RuAuCd2In2 (P4/mmm)

RuAuCd2In2 was derived from RhAuIn4 (P4/mmm) by making a 4 + 4 superlattice of In and Cd (001) planes, then replacing Rh by Ru.

Method
The geometry is from r2SCAN (our DFT code, 500 eV cutoff) under symmetry constraints. Values from the hybrid HSE06 (our DFT code) and PBEsol (our DFT code) follow a separate relaxation.

Computing times, on virtual CPUs of a shared Intel Xeon server
Method | k-points | One run
r2SCAN (our DFT code) | 8×8×1 | 3 min on 2 CPUs
r2SCAN (VASP) | 8×8×1 | not given
PBEsol (our DFT code) | 8×8×1 | 1.9 min on 2 CPUs
r2SCAN+SOC (our DFT code) | 8×8×1 | 2.5 min on 8 CPUs
HSE06 (our DFT code) | 8×8×1 | 2 min on 16 CPUs
HSE12s (our DFT code) | 8×8×1 | 1.8 min on 16 CPUs
One run is the wall time to compute the 24-atom cell from scratch, at fixed geometry with those k-points, plus any analysis of its bands, orbitals and charges, which differs between methods.

HSE06 tends to make a metal's bands too wide and its moments too large, so a GGA is often nearer to measurement. The density of states is a broadened average over interpolated bands, and can be 20% or more from the value at the Fermi level itself.

Properties
Formation energy (eV/atom): r2SCAN gives −0.011, HSE06 gives 0.019, PBEsol gives 0.070
Volume per atom (Å³): r2SCAN gives 22.30, HSE06 gives 22.51, PBEsol gives 21.79
Bulk modulus (GPa): PBEsol gives 86
Density of states within 0.4 eV of E_F (states/eV per atom): r2SCAN gives 0.50, HSE06 gives 0.42, PBEsol gives 0.53

It has no band gap in r2SCAN. It has none in HSE06 or HSE12s either. The machine-learned potential MACE-MPA-0 disagrees on the bulk modulus, giving 63 GPa.

Stability
At 0 K, PBEsol finds no imaginary vibration at the zone centre.

Structure
The crystal is tetragonal (P4/mmm). Its primitive cell in extended XYZ format, in Å:
24
Lattice="4.5132 0 0 0 4.5132 0 0 0 26.2761" pbc="T T T"
Ru 0 0 26.193
Ru 0 0 6.569
Ru 0 0 13.221
Ru 0 0 19.707
Cd 0 2.257 1.576
Cd 0 2.257 8.102
Cd 0 2.257 5.036
Cd 0 2.257 11.562
Cd 2.257 0 1.576
Cd 2.257 0 8.102
Cd 2.257 0 5.036
Cd 2.257 0 11.562
In 0 2.257 14.654
In 0 2.257 21.248
In 0 2.257 18.166
In 0 2.257 24.76
In 2.257 0 14.654
In 2.257 0 21.248
In 2.257 0 18.166
In 2.257 0 24.76
Au 2.257 2.257 3.296
Au 2.257 2.257 9.842
Au 2.257 2.257 16.423
Au 2.257 2.257 22.991